Crystal record: In6Al2O (Fm-3m)

In6Al2O was built from Y6Al2O (Fm-3m) by replacing Y by In.

Method
We optimised the atoms and lattice with plane-wave PBEsol in our DFT code, keeping the symmetry. We then ran the hybrid HSE06 (our DFT code) on the result. For comparison we relaxed it with the machine-learned potential MACE-MPA-0 and r2SCAN (our DFT code).

Computing times, on virtual CPUs of a shared AMD EPYC server
Method | k-points | One run
PBEsol (our DFT code) | 6×6×6 | 17 s on 1 CPU
r2SCAN (our DFT code) | 6×6×6 | 10 s on 1 CPU
TM (VASP) | 6×6×6 | not given
HSE12s (VASP) | 3×3×3 | not given
HSE06 (our DFT code) | 6×6×6 | 60 s on 6 CPUs
MACE-MPA-0 | n/a | under 1 s on 1 CPU
One run is the wall time to compute the 9-atom cell from scratch, at fixed geometry with those k-points, plus any analysis of its bands, orbitals and charges, which differs between methods.

A machine-learned potential finds that this structure, once disturbed, distorts and gains at least 85 meV per atom. HSE06 tends to make a metal's bands too wide and its moments too large, so a GGA is often nearer to measurement. The density of states is a broadened average over interpolated bands, and can be 20% or more from the value at the Fermi level itself.

Properties
Formation energy (eV/atom): PBEsol gives −0.034, MACE-MPA-0 gives −0.060, r2SCAN gives −0.023
Volume per atom (Å³): PBEsol gives 22.20, MACE-MPA-0 gives 23.49, r2SCAN gives 22.63
Bulk modulus (GPa): r2SCAN gives 45
Density of states at E_F (states/eV per atom): PBEsol gives 0.47, HSE06 gives 0.39, r2SCAN gives 0.42
Highest phonon at Γ (cm⁻¹): MACE-MPA-0 gives 173, r2SCAN gives 195

It has no band gap in PBEsol, and the states at the Fermi level are mainly In p and In s. It has none in HSE06 either.

Stability
At 0 K, r2SCAN finds it unstable, with imaginary vibration at the zone centre (down to 44i cm⁻¹).

Structure
The crystal is cubic (Fm-3m). Its primitive cell in extended XYZ format, in Å:
9
Lattice="0 4.6403 4.6403 4.6403 0 4.6403 4.6403 4.6403 0" pbc="T T T"
O 0 0 0
Al 2.32 2.32 2.32
Al 6.96 6.96 6.96
In 2.343 4.64 4.64
In 6.938 4.64 4.64
In 4.64 2.343 4.64
In 4.64 6.938 4.64
In 4.64 4.64 2.343
In 4.64 4.64 6.938